Relaxed structures: InVO4

In InVO4, a fraction x of the V atoms was replaced by As. Every composition used one cell of 12 atoms with 2 of these sites, and the atoms and the lattice relaxed.

In2VAsO8 (Amm2), relaxed in PBEsol (VASP) (doubtful: two programs disagree under PBEsol):
{"group": "Amm2", "cell": {"a": 6.761, "b": 5.668, "c": 8.408}, "sites": [["As", "2a", 0, 0, 0.6472], ["In", "4c", 0.2517, 0, 0.9989], ["O", "4c", 0.2144, 0, 0.7499], ["O", "4c", 0.2961, 0, 0.2476], ["O", "4d", 0, 0.2488, 0.524], ["O", "4e", 0.5, 0.242, 0.9764], ["V", "2b", 0.5, 0, 0.3591]]}

In2VAsO8 (Amm2), relaxed in TM (VASP):
{"group": "Amm2", "cell": {"a": 6.761, "b": 5.713, "c": 8.251}, "sites": [["As", "2a", 0, 0, 0.6405], ["In", "4c", 0.251, 0, 0.9989], ["O", "4c", 0.2173, 0, 0.742], ["O", "4c", 0.2919, 0, 0.2549], ["O", "4d", 0, 0.2487, 0.5164], ["O", "4e", 0.5, 0.2408, 0.9843], ["V", "2b", 0.5, 0, 0.3662]]}

InAsO4 (Cmcm), relaxed in TM (VASP):
{"group": "Cmcm", "cell": {"a": 5.636, "b": 7.955, "c": 6.932}, "sites": [["As", "4c", 0, 0.364, 0.75], ["In", "4a", 0, 0, 0], ["O", "8f", 0, 0.2647, 0.534], ["O", "8g", 0.2453, 0.0119, 0.25]]}
